Relaxed structures: SiPb

Films of SiPb with (10-10) faces were cut to different thicknesses. Each has the bulk's composition, and bare surfaces. The in-plane lattice was held at the bulk's, and all atoms relaxed.

The (10-10) surface of SiPb (P63mc), 3.8 Å film, relaxed in PBE (VASP):
4
Lattice="4.4281 0 0 0 7.2714 0 0 0 14.2789" pbc="T T F"
Si 2.214 4.685 6.091
Pb 0 3.488 7.024
Pb 2.214 7.124 7.255
Si 0 1.049 8.188

The (10-10) surface of SiPb (P63mc), 7.7 Å film, relaxed in PBE (VASP):
8
Lattice="4.4281 0 0 0 7.2714 0 0 0 18.1157" pbc="T T F"
Si 2.214 4.468 6.167
Pb 2.214 6.962 7.106
Pb 0 3.843 7.687
Si 0 1.073 7.775
Si 0 4.709 10.341
Pb 0 0.207 10.428
Pb 2.214 3.327 11.009
Si 2.214 0.832 11.949

The (10-10) surface of SiPb (P63mc), 11.5 Å film, relaxed in PBE (VASP):
12
Lattice="4.4281 0 0 0 7.2714 0 0 0 21.9525" pbc="T T F"
Si 2.214 4.441 6.175
Pb 2.214 6.929 7.097
Pb 0 3.804 7.687
Si 0 1.046 7.769
Si 0 4.601 10.293
Pb 0 0.062 10.366
Pb 2.214 3.697 11.586
Si 2.214 0.966 11.66
Si 2.214 4.682 14.184
Pb 2.214 0.168 14.266
Pb 0 3.294 14.855
Si 0 0.805 15.778

The (10-10) surface of SiPb (P63mc), 15.3 Å film, relaxed in PBE (VASP):
16
Lattice="4.4281 0 0 0 7.2714 0 0 0 25.7893" pbc="T T F"
Si 2.214 4.422 6.182
Pb 2.214 6.916 7.085
Pb 0 3.798 7.694
Si 0 1.033 7.762
Si 0 4.577 10.306
Pb 0 0.037 10.353
Si 2.214 0.955 11.636
Pb 2.214 3.682 11.592
Pb 2.214 0.047 14.197
Si 2.214 4.591 14.154
Pb 0 3.673 15.437
Si 0 0.942 15.483
Si 0 4.669 18.028
Pb 0 0.162 18.096
Pb 2.214 3.28 18.705
Si 2.214 0.786 19.608
